Relaxed structures: ZrTi2In5

Films of ZrTi2In5 with (100) faces were cut to different thicknesses. Each has the bulk's composition, and bare surfaces. Indices refer to the conventional cell of the ordered crystal (I4/mmm). On the tetragonal axes of the simpler crystal in which Zr and In aren't told apart, (100) is of the type {110}. The in-plane lattice was held at the bulk's, and all atoms relaxed.

The (100) surface of ZrTi2In5 (I4/mmm), 4.3 Å film, relaxed in r2SCAN:
16
Lattice="4.2867 0 0 0 17.925 0 0 0 15.1259" pbc="T T F"
In 2.143 0 5.889
In 0 2.56 6.099
In 0 15.365 6.099
Ti 2.143 4.802 6.74
In 0 6.772 6.744
In 0 11.154 6.744
Ti 2.143 13.123 6.74
Zr 2.143 8.963 7.204
Zr 0 0 7.922
In 2.143 2.191 8.382
Ti 0 4.161 8.386
Ti 0 13.764 8.386
In 2.143 15.734 8.382
In 2.143 6.403 9.026
In 2.143 11.522 9.026
In 0 8.963 9.237

The (100) surface of ZrTi2In5 (I4/mmm), 4.3 Å film, relaxed in PBEsol:
16
Lattice="4.2512 0 0 0 17.7361 0 0 0 15.1259" pbc="T T F"
In 2.126 0 5.903
In 0 2.538 6.108
In 0 15.198 6.108
Ti 2.126 4.737 6.744
In 0 6.704 6.738
In 0 11.032 6.738
Ti 2.126 12.999 6.744
Zr 2.126 8.868 7.198
Zr 0 0 7.928
In 2.126 2.164 8.387
Ti 0 4.131 8.382
Ti 0 13.605 8.382
In 2.126 15.572 8.387
In 2.126 6.33 9.018
In 2.126 11.407 9.018
In 0 8.868 9.223

The (100) surface of ZrTi2In5 (I4/mmm), 6.4 Å film, relaxed in r2SCAN:
24
Lattice="4.2867 0 0 0 17.925 0 0 0 17.2515" pbc="T T F"
In 0 2.439 6.335
In 0 6.69 6.302
In 0 11.235 6.302
In 0 15.486 6.335
In 2.143 0 6.405
Zr 2.143 8.963 6.549
Ti 2.143 4.657 6.756
Ti 2.143 13.268 6.756
Zr 0 0 8.626
In 2.143 2.316 8.626
Ti 0 4.351 8.626
In 2.143 6.713 8.626
In 0 8.963 8.626
In 2.143 11.212 8.626
Ti 0 13.574 8.626
In 2.143 15.609 8.626
Ti 2.143 4.657 10.496
Ti 2.143 13.268 10.496
Zr 2.143 8.963 10.703
In 2.143 0 10.846
In 0 2.439 10.917
In 0 6.69 10.949
In 0 11.235 10.949
In 0 15.486 10.917

The (100) surface of ZrTi2In5 (I4/mmm), 6.4 Å film, relaxed in PBEsol:
24
Lattice="4.2512 0 0 0 17.7361 0 0 0 17.2515" pbc="T T F"
In 0 2.43 6.35
In 0 6.619 6.317
In 0 11.118 6.317
In 0 15.306 6.35
In 2.126 0 6.415
Zr 2.126 8.868 6.564
Ti 2.126 4.606 6.786
Ti 2.126 13.13 6.786
Zr 0 0 8.626
In 2.126 2.284 8.626
Ti 0 4.312 8.626
In 2.126 6.655 8.626
In 0 8.868 8.626
In 2.126 11.081 8.626
Ti 0 13.425 8.626
In 2.126 15.452 8.626
Ti 2.126 4.606 10.466
Ti 2.126 13.13 10.466
Zr 2.126 8.868 10.688
In 2.126 0 10.836
In 0 2.43 10.902
In 0 6.619 10.935
In 0 11.118 10.935
In 0 15.306 10.902

The (100) surface of ZrTi2In5 (I4/mmm), 8.5 Å film, relaxed in r2SCAN:
32
Lattice="4.2867 0 0 0 17.925 0 0 0 19.3772" pbc="T T F"
In 2.143 0 6.239
In 0 2.527 6.219
In 0 15.398 6.219
In 0 6.706 6.369
In 0 11.219 6.369
Ti 2.143 4.715 6.682
Zr 2.143 8.963 6.669
Ti 2.143 13.21 6.682
In 2.143 2.354 8.46
In 2.143 15.571 8.46
Zr 0 0 8.552
Ti 0 4.365 8.607
Ti 0 13.56 8.607
In 2.143 6.631 8.697
In 0 8.963 8.72
In 2.143 11.294 8.697
In 2.143 0 10.658
In 0 2.332 10.68
In 0 15.593 10.68
Ti 2.143 4.597 10.771
Zr 2.143 8.963 10.825
Ti 2.143 13.328 10.771
In 0 6.609 10.917
In 0 11.316 10.917
Zr 0 0 12.708
Ti 0 4.247 12.695
Ti 0 13.678 12.695
In 2.143 2.256 13.008
In 2.143 15.669 13.008
In 0 8.963 13.138
In 2.143 6.435 13.158
In 2.143 11.49 13.158

The (100) surface of ZrTi2In5 (I4/mmm), 8.5 Å film, relaxed in PBEsol:
32
Lattice="4.2512 0 0 0 17.7361 0 0 0 19.3772" pbc="T T F"
In 2.126 0 6.242
In 0 2.53 6.241
In 0 15.206 6.241
In 0 6.635 6.408
In 0 11.101 6.408
Ti 2.126 4.662 6.726
Zr 2.126 8.868 6.708
Ti 2.126 13.074 6.726
Zr 0 0 8.545
In 2.126 2.322 8.46
In 2.126 15.414 8.46
Ti 0 4.335 8.633
Ti 0 13.402 8.633
In 2.126 6.571 8.719
In 0 8.868 8.738
In 2.126 11.165 8.719
In 2.126 0 10.639
In 0 2.297 10.658
Ti 2.126 4.534 10.744
Ti 2.126 13.203 10.744
In 0 15.439 10.658
Zr 2.126 8.868 10.833
In 0 6.546 10.917
In 0 11.19 10.917
Zr 0 0 12.67
Ti 0 4.206 12.651
Ti 0 13.53 12.651
In 2.126 2.233 12.969
In 2.126 15.503 12.969
In 2.126 6.338 13.136
In 0 8.868 13.135
In 2.126 11.398 13.136

The (100) surface of ZrTi2In5 (I4/mmm), 10.6 Å film, relaxed in r2SCAN:
40
Lattice="4.2867 0 0 0 17.925 0 0 0 21.5029" pbc="T T F"
In 2.143 0 6.347
In 0 2.422 6.255
In 0 6.667 6.298
In 0 11.258 6.298
In 0 15.503 6.255
Ti 2.143 4.622 6.615
Zr 2.143 8.963 6.592
Ti 2.143 13.303 6.615
In 2.143 2.35 8.54
In 2.143 15.575 8.54
Ti 0 4.354 8.564
In 2.143 6.597 8.59
In 0 8.963 8.626
In 2.143 11.328 8.59
Ti 0 13.572 8.564
Zr 0 0 8.666
In 2.143 0 10.751
In 0 2.41 10.751
Ti 2.143 4.599 10.751
In 0 6.566 10.751
Zr 2.143 8.963 10.751
In 0 11.359 10.751
Ti 2.143 13.326 10.751
In 0 15.515 10.751
Zr 0 0 12.837
Ti 0 4.354 12.939
In 2.143 6.597 12.913
In 0 8.963 12.876
In 2.143 11.328 12.913
Ti 0 13.572 12.939
In 2.143 2.35 12.963
In 2.143 15.575 12.963
Ti 2.143 4.622 14.888
Zr 2.143 8.963 14.911
Ti 2.143 13.303 14.888
In 2.143 0 15.156
In 0 2.422 15.248
In 0 6.667 15.205
In 0 11.258 15.205
In 0 15.503 15.248

The (100) surface of ZrTi2In5 (I4/mmm), 10.6 Å film, relaxed in PBEsol:
40
Lattice="4.2512 0 0 0 17.7361 0 0 0 21.5029" pbc="T T F"
In 0 2.415 6.296
In 0 6.594 6.335
In 0 11.142 6.335
In 0 15.322 6.296
In 2.126 0 6.373
Zr 2.126 8.868 6.628
Ti 2.126 4.572 6.67
Ti 2.126 13.164 6.67
In 2.126 2.32 8.563
Ti 0 4.315 8.596
In 2.126 6.539 8.614
In 0 8.868 8.64
In 2.126 11.197 8.614
Ti 0 13.421 8.596
In 2.126 15.416 8.563
Zr 0 0 8.68
In 2.126 0 10.751
In 0 2.378 10.751
Ti 2.126 4.543 10.751
In 0 6.503 10.751
Zr 2.126 8.868 10.751
In 0 11.233 10.751
Ti 2.126 13.193 10.751
In 0 15.358 10.751
Zr 0 0 12.822
In 2.126 2.32 12.939
Ti 0 4.315 12.907
In 2.126 6.539 12.889
In 0 8.868 12.863
In 2.126 11.197 12.889
Ti 0 13.421 12.907
In 2.126 15.416 12.939
Ti 2.126 4.572 14.833
Ti 2.126 13.164 14.833
Zr 2.126 8.868 14.875
In 2.126 0 15.129
In 0 2.415 15.207
In 0 6.594 15.168
In 0 11.142 15.168
In 0 15.322 15.207
